Crystal record: Zn3Pb5S8 (Pm)

Zn3Pb5S8 was derived from CdS (R3m) by replacing 37.5% of the Cd by Zn in an ordered pattern, then replacing Cd by Pb.

VASP relaxed the cell in HSE06, with PBE PAW potentials (S, Zn, Pb_d), a 450 eV cutoff, Gaussian smearing of 0.02 eV, 25% exact exchange screened at 0.2 1/Å, and energies, forces and stresses corrected to twice the k-points along each axis by r2SCAN's change. A copy was also relaxed with r2SCAN (VASP).

Computing times, on virtual CPUs of a shared Intel Xeon server
Method | k-points | One run
HSE06 (VASP) | 3×2×1 | 5.8 min on 6 CPUs
r2SCAN (VASP) | 6×4×2 | 3.5 min on 16 CPUs
mBJ (VASP) | 6×4×2 | 6.4 min on 4 CPUs
TM (VASP) | 6×4×2 | 51 min on 6 CPUs
revPBE0 (VASP) | 4×2×1 | 6 min on 8 CPUs
One run is the wall time to compute the 16-atom cell from scratch, at fixed geometry with those k-points, plus any analysis of its bands, orbitals and charges, which differs between methods. Semilocal runs correct the energies, forces and stresses of HSE06 (VASP) for a coarse k-mesh, and a single run's time leaves them out.

An atom moved by 1.0 Å as the cell relaxed, so its bonds may not be those that it was built with. The cell's proportions changed by 28% as it relaxed. A machine-learned potential finds that this structure, once disturbed, distorts and gains at least 8 meV per atom. Spin-orbit coupling is left out of the properties listed below, though the crystal holds Pb. The formation energy's elemental references include the S8 molecule. The HSE06 k-mesh is coarse, which can put its gap about 0.1 eV off.

The crystal is monoclinic (Pm). Its primitive cell in POSCAR format:
Zn3Pb5S8
1.0
3.9819 0 0
0 8.5074 -0.3847
0 -3.5865 12.9504
S Zn Pb
8 3 5
Direct
0.5 0.4777 0.8184
0 0.8842 0.8216
0.5 0.4128 0.3191
0 0.727 0.2308
0 0.5161 0.5896
0.5 0.9556 0.5643
0.5 0.9191 0.0599
0 0.3062 0.046
0 0.0135 0.0059
0 0.5902 0.7771
0 0.4258 0.2285
0.5 0.5335 0.0306
0.5 0.3099 0.4992
0 0.7405 0.4707
0.5 0.0698 0.7756
0.5 0.9506 0.2597

Property | HSE06 | r2SCAN
Band gap (eV) | 1.64 | 1.16
Formation energy (eV/atom) | −0.571 | −0.654
Volume per atom (Å³) | 27.08 | 26.74
Harmonic-mean electron mass (m_e) | n/a | 0.406

In HSE06 the gap is indirect. revPBE0 typically makes a semiconductor's gap 0.6 eV too wide. The hybrid revPBE0 in the program VASP disagrees on the band gap, giving 2.37 eV. mBJ in the program VASP disagrees on the harmonic-mean electron mass, giving 0.538 m_e.

At 0 K, the machine-learned potential PET-OMAD-S finds it unstable against strain.